Relaxed structures: Ge2SnSiO8

One point defect at a time was put into Ge2SnSiO8: O vacancy (next to 1 Ge, 1 Si and 1 Sn); O vacancy (next to 2 Ge and 1 Sn); Ge vacancy. The perfect cell has 36 atoms. Its lattice was held, and the atoms relaxed.

A neutral O vacancy (next to 1 Ge, 1 Si and 1 Sn) in Ge2SnSiO8 (Immm), 36-atom cell, relaxed in PBEsol (VASP):
35
Lattice="0 6.257 0 6.3872 0 0 3.1936 3.1285 -8.7745" pbc="T T T"
Ge 3.194 9.283 -8.75
O 3.194 4.942 -8.643
O 3.194 7.369 -8.549
Si 3.194 6.071 -7.375
O 4.372 3.025 -7.269
O 8.402 3.025 -7.269
Sn 6.387 3.114 -7.322
O 5.135 6.237 -7.285
O 7.64 6.237 -7.285
O 3.194 5.063 -6.003
Ge 3.194 3.199 -5.805
Ge 6.387 6.231 -5.789
O 6.387 4.318 -5.692
O 6.387 8.163 -5.677
Sn 3.194 6.741 -4.611
Si 6.387 3.122 -4.387
O 1.94 3.15 -4.358
O 4.448 3.15 -4.358
O 5.175 6.219 -4.383
O 7.599 6.219 -4.383
O 6.387 1.894 -3.098
O 6.387 4.317 -3.087
Ge 3.194 3.286 -2.884
O 3.194 5.15 -2.852
Ge 6.387 6.226 -2.945
O 3.194 1.296 -2.733
Sn 6.387 3.087 -1.48
O 1.228 6.216 -1.452
O 5.159 6.216 -1.452
Si 3.194 6.265 -1.53
O 1.992 3.182 -1.438
O 4.395 3.182 -1.438
O 3.194 1.216 -0.164
O 3.194 5.052 -0.173
Ge 3.194 3.135 -0.005

A neutral O vacancy (next to 2 Ge and 1 Sn) in Ge2SnSiO8 (Immm), 36-atom cell, relaxed in PBEsol (VASP):
{"group": "Imm2", "cell": {"a": 6.257, "b": 17.549, "c": 6.387}, "sites": [["Ge", "4d", 0, 0.0834, 0.9819], ["Ge", "4d", 0, 0.252, 0.0073], ["Ge", "4d", 0, 0.4167, 0.0064], ["O", "2a", 0, 0, 0.8156], ["O", "2b", 0, 0.5, 0.2048], ["O", "2b", 0, 0.5, 0.8169], ["O", "4d", 0, 0.1659, 0.1863], ["O", "4d", 0, 0.1671, 0.8022], ["O", "4d", 0, 0.3333, 0.8201], ["O", "4d", 0, 0.3346, 0.1947], ["O", "8e", 0.1917, 0.0901, 0.5019], ["O", "8e", 0.1931, 0.2393, 0.502], ["O", "8e", 0.194, 0.4267, 0.5104], ["Si", "2b", 0, 0.5, 0.4906], ["Si", "4d", 0, 0.1637, 0.5123], ["Sn", "2a", 0, 0, 0.3882], ["Sn", "4d", 0, 0.3324, 0.5088]]}

A neutral Ge vacancy in Ge2SnSiO8 (Immm), 36-atom cell, spin-polarized, relaxed in PBEsol (VASP):
35
Lattice="0 6.257 0 6.3872 0 0 3.1936 3.1285 -8.7745" pbc="T T T"
O 3.194 5.086 -8.516
O 3.194 7.428 -8.516
O 4.392 3.128 -7.286
Sn 6.387 3.128 -7.326
O 8.382 3.128 -7.286
Si 3.194 6.257 -7.26
O 5.162 6.257 -7.294
O 7.612 6.257 -7.294
O 3.194 5.044 -5.993
O 3.194 7.47 -5.993
Ge 3.194 3.128 -5.917
Ge 6.387 6.257 -5.826
O 6.387 4.337 -5.668
O 6.387 8.177 -5.668
O 1.955 3.128 -4.377
O 4.432 3.128 -4.377
Si 6.387 3.128 -4.371
Sn 3.194 6.257 -4.383
O 5.197 6.257 -4.397
O 7.578 6.257 -4.397
O 6.387 1.923 -3.066
O 6.387 4.334 -3.066
Ge 3.194 3.128 -2.925
Ge 6.387 6.257 -2.907
O 3.194 1.238 -2.781
O 3.194 5.019 -2.781
O 1.383 6.257 -1.655
O 5.004 6.257 -1.655
O 2.002 3.128 -1.46
O 4.385 3.128 -1.46
Si 3.194 6.257 -1.482
Sn 6.387 3.128 -1.418
O 3.194 1.213 -0.185
O 3.194 5.044 -0.185
Ge 3.194 3.128 -0.01
